Computed properties of In8Al2P8BiSb (Pm)

In8Al2P8BiSb was modelled from In4AlAs4Sb (R3m; itself made from InAs by substitution) by replacing 50% of the Sb by Bi in an ordered pattern, then replacing As by P.

How was it computed?
VASP relaxed the cell in r2SCAN, with PBE PAW potentials (Al, P, In_d, Sb, Bi_d), a 520 eV cutoff, Gaussian smearing of 0.1 eV. That geometry also served for the hybrid HSE06 (VASP).

Computing times, on virtual CPUs of a shared Intel Xeon server
Method | k-points | One run
r2SCAN (VASP) | 5×3×1 | not given
r2SCAN (GPAW) | 5×3×1 | 14 min on 8 CPUs
r2SCAN+rVV10 (VASP) | 5×3×1 | not given
HSE12 (VASP) | 3×2×1 | not given
HSE06 (VASP) | 8×4×1 | not given
One run is the wall time to compute the 20-atom cell from scratch, at fixed geometry with those k-points, plus any analysis of its bands, orbitals and charges, which differs between methods. HSE06 (VASP) takes its exact exchange from every second k-point along each axis.

Spin-orbit coupling is left out of the properties listed below, though the crystal holds Bi and Sb. The formation energy's elemental references include orthorhombic P.

Where are the atoms?
The crystal is monoclinic (Pm). Its primitive cell in POSCAR format:
In8Al2P8BiSb
1.0
4.2325 0 0
0 -7.3116 -0.0046
0 2.4263 -17.1952
Al P In Bi Sb
2 8 8 1 1
Direct
0 0.1599 0.4653
0.5 0.6514 0.4666
0 0.999 0.9958
0.5 0.4989 0.9969
0.5 0.8984 0.1927
0 0.396 0.1935
0 0.202 0.6023
0.5 0.7003 0.6035
0.5 0.0997 0.799
0 0.5995 0.8004
0.5 0.849 0.044
0 0.3477 0.0447
0 0.7461 0.2398
0.5 0.2476 0.2429
0.5 0.0507 0.6503
0 0.5506 0.652
0 0.9494 0.8472
0.5 0.4487 0.8482
0 0.8028 0.4072
0.5 0.3026 0.4077

What does the calculation predict?
Property | Method and value
Band gap (eV) | r2SCAN gives 0.24, HSE06 gives 0.54
Formation energy (eV/atom) | r2SCAN gives −0.324
Volume per atom (Å³) | r2SCAN gives 26.61

The r2SCAN gap is so narrow that the bands may be crossed or inverted. PBEsol in the program VASP disagrees on the formation energy, giving −0.164 eV/atom. The hybrid HSE12 in the program VASP disagrees on the band gap, giving 0.81 eV. The tight-binding model GFN1-xTB has no result, as it failed a test of convergence.

What is known of its stability?
At 0 K, the machine-learned potential PET-MAD-S 1.6 finds no imaginary vibration in a supercell of 40 atoms.